Relaxed structures: Ca3Au4Zn2In2

One point defect at a time was put into Ca3Au4Zn2In2: In-on-Zn antisite; In-on-Au antisite (8-fold site); Zn interstitial. The perfect cell has 33 atoms. Its lattice was held, and the atoms relaxed.

Ca3Au4Zn2In2 (P-3m1), relaxed in r2SCAN:
{"group": "P-3m1", "cell": {"a": 4.598, "c": 13.786}, "sites": [["Au", "2d", "1/3", "2/3", 0.3657], ["Au", "2d", "1/3", "2/3", 0.8695], ["Ca", "1a", 0, 0, 0], ["Ca", "2c", 0, 0, 0.2669], ["In", "2d", "1/3", "2/3", 0.5692], ["Zn", "2d", "1/3", "2/3", 0.149]]}

A neutral In-on-Zn antisite in Ca3Au4Zn2In2 (P-3m1), 33-atom cell, relaxed in r2SCAN:
{"group": "P31m", "cell": {"a": 7.963, "c": 13.786}, "sites": [["Au", "1a", 0, 0, 0.3594], ["Au", "1a", 0, 0, 0.8714], ["Au", "2b", "1/3", "2/3", 0.3747], ["Au", "2b", "1/3", "2/3", 0.8679], ["Au", "3c", 0, 0.3324, 0.636], ["Au", "3c", 0, 0.3456, 0.1277], ["Ca", "3c", 0, 0.6525, 0.268], ["Ca", "3c", 0, 0.6646, 0.9982], ["Ca", "3c", 0, 0.6687, 0.7336], ["In", "1a", 0, 0, 0.1481], ["In", "1a", 0, 0, 0.5658], ["In", "2b", "1/3", "2/3", 0.5753], ["In", "3c", 0, 0.3283, 0.4328], ["Zn", "2b", "1/3", "2/3", 0.1395], ["Zn", "3c", 0, 0.3334, 0.8507]]}

A neutral In-on-Zn antisite in Ca3Au4Zn2In2 (P-3m1), 33-atom cell, relaxed in PBEsol:
{"group": "P31m", "cell": {"a": 7.943, "c": 13.446}, "sites": [["Au", "1a", 0, 0, 0.1234], ["Au", "1a", 0, 0, 0.6392], ["Au", "2b", "1/3", "2/3", 0.1345], ["Au", "2b", "1/3", "2/3", 0.6318], ["Au", "3c", 0, 0.6548, 0.87], ["Au", "3c", 0, 0.6666, 0.3626], ["Ca", "3c", 0, 0.3312, 0.2664], ["Ca", "3c", 0, 0.3398, 0.7324], ["Ca", "3c", 0, 0.3423, 0.0016], ["In", "1a", 0, 0, 0.4313], ["In", "1a", 0, 0, 0.8611], ["In", "2b", "1/3", "2/3", 0.4259], ["In", "3c", 0, 0.6692, 0.5696], ["Zn", "2b", "1/3", "2/3", 0.8532], ["Zn", "3c", 0, 0.6681, 0.1486]]}

A neutral In-on-Au antisite (8-fold site) in Ca3Au4Zn2In2 (P-3m1), 33-atom cell, relaxed in r2SCAN:
{"group": "P31m", "cell": {"a": 7.963, "c": 13.786}, "sites": [["Au", "1a", 0, 0, 0.8689], ["Au", "2b", "1/3", "2/3", 0.371], ["Au", "2b", "1/3", "2/3", 0.8711], ["Au", "3c", 0, 0.3318, 0.1265], ["Au", "3c", 0, 0.3338, 0.6392], ["Ca", "3c", 0, 0.6477, 0.26], ["Ca", "3c", 0, 0.667, 0.7367], ["Ca", "3c", 0, 0.671, 0.9981], ["In", "1a", 0, 0, 0.3637], ["In", "1a", 0, 0, 0.5766], ["In", "2b", "1/3", "2/3", 0.5734], ["In", "3c", 0, 0.3397, 0.4353], ["Zn", "1a", 0, 0, 0.1474], ["Zn", "2b", "1/3", "2/3", 0.1341], ["Zn", "3c", 0, 0.3339, 0.8523]]}

A neutral In-on-Au antisite (8-fold site) in Ca3Au4Zn2In2 (P-3m1), 33-atom cell, relaxed in PBEsol:
{"group": "P31m", "cell": {"a": 7.943, "c": 13.446}, "sites": [["Au", "1a", 0, 0, 0.1299], ["Au", "2b", "1/3", "2/3", 0.1295], ["Au", "2b", "1/3", "2/3", 0.6347], ["Au", "3c", 0, 0.6657, 0.3591], ["Au", "3c", 0, 0.6681, 0.8734], ["Ca", "3c", 0, 0.3322, 0.0016], ["Ca", "3c", 0, 0.3336, 0.2625], ["Ca", "3c", 0, 0.3469, 0.741], ["In", "1a", 0, 0, 0.4193], ["In", "1a", 0, 0, 0.6354], ["In", "2b", "1/3", "2/3", 0.4268], ["In", "3c", 0, 0.6581, 0.5668], ["Zn", "1a", 0, 0, 0.8582], ["Zn", "2b", "1/3", "2/3", 0.862], ["Zn", "3c", 0, 0.6667, 0.1459]]}

A neutral Zn interstitial in Ca3Au4Zn2In2 (P-3m1), 33-atom cell, relaxed in r2SCAN:
{"group": "P-31m", "cell": {"a": 7.963, "c": 13.786}, "sites": [["Au", "6k", 0, 0.3236, 0.3677], ["Au", "6k", 0, 0.3334, 0.8709], ["Ca", "1a", 0, 0, 0], ["Ca", "2c", "1/3", "2/3", 0], ["Ca", "2e", 0, 0, 0.2592], ["Ca", "4h", "1/3", "2/3", 0.2638], ["In", "6k", 0, 0.3447, 0.5751], ["Zn", "1b", 0, 0, 0.5], ["Zn", "6k", 0, 0.3333, 0.1443]]}

A neutral Zn interstitial in Ca3Au4Zn2In2 (P-3m1), 33-atom cell, relaxed in PBEsol:
{"group": "P-31m", "cell": {"a": 7.943, "c": 13.446}, "sites": [["Au", "6k", 0, 0.3236, 0.3651], ["Au", "6k", 0, 0.3334, 0.871], ["Ca", "1a", 0, 0, 0], ["Ca", "2c", "1/3", "2/3", 0], ["Ca", "2e", 0, 0, 0.2581], ["Ca", "4h", "1/3", "2/3", 0.2631], ["In", "6k", 0, 0.3446, 0.5766], ["Zn", "1b", 0, 0, 0.5], ["Zn", "6k", 0, 0.3335, 0.1442]]}
